Trigonal SrSi2 from first principles

This crystal was modelled from CaSi2 (R-3m) by replacing Ca by Sr.

VASP relaxed the cell in PBEsol, with PBE PAW potentials (Si, Sr_sv), a 450 eV cutoff, Gaussian smearing of 0.1 eV. A copy was also relaxed with the machine-learned potential MACE-MPA-0 and r2SCAN (GPAW).

Computing times, on virtual CPUs of a shared server
Method | k-points | One run
PBEsol (VASP) | 11×11×11 | not given
r2SCAN (GPAW) | 11×11×11 | 2.7 min on 8 CPUs
MACE-MPA-0 | n/a | under 1 s on 1 CPU
One run is the wall time to compute the 3-atom cell from scratch, at fixed geometry with those k-points, plus any analysis of its bands, orbitals and charges, which differs between methods.

The density of states is a broadened average over interpolated bands, and can be 20% or more from the value at the Fermi level itself. The Fermi velocity is from interpolated bands, which at times puts it 10 to 20% too low.

Property | PBEsol | MACE-MPA-0 | r2SCAN
Formation energy (eV/atom) | −0.353 | −0.325 | n/a
Volume per atom (Å³) | 24.30 | 24.61 | 24.98
Bulk modulus (GPa) | 60 | 57 | n/a
Density of states at E_F (states/eV per atom) | 0.23 | n/a | 0.17
Shear modulus (GPa) | 43 | 34 | n/a
Debye temperature from elasticity (K) | 412 | 371 | n/a
Highest phonon at Γ (cm⁻¹) | 402 | 327 | 403
Mean Fermi velocity (10⁵ m/s) | 4.5 | n/a | 4.2

It has no band gap in PBEsol, and the states at the Fermi level are mainly Sr d and Si p.

A sample of this composition has been made, with a cell that fits I41/amd (quoted by Nentwich et al., 2020).

At 0 K, PBEsol finds no imaginary vibration at the zone centre.

{"space_group": "R-3m (No. 166, hexagonal axes)", "abc_angstrom": [3.893, 3.893, 16.667], "angles": [90, 90, 120], "sites": [["Si", "6c", 0, 0, 0.1949], ["Sr", "3a", 0, 0, 0]]}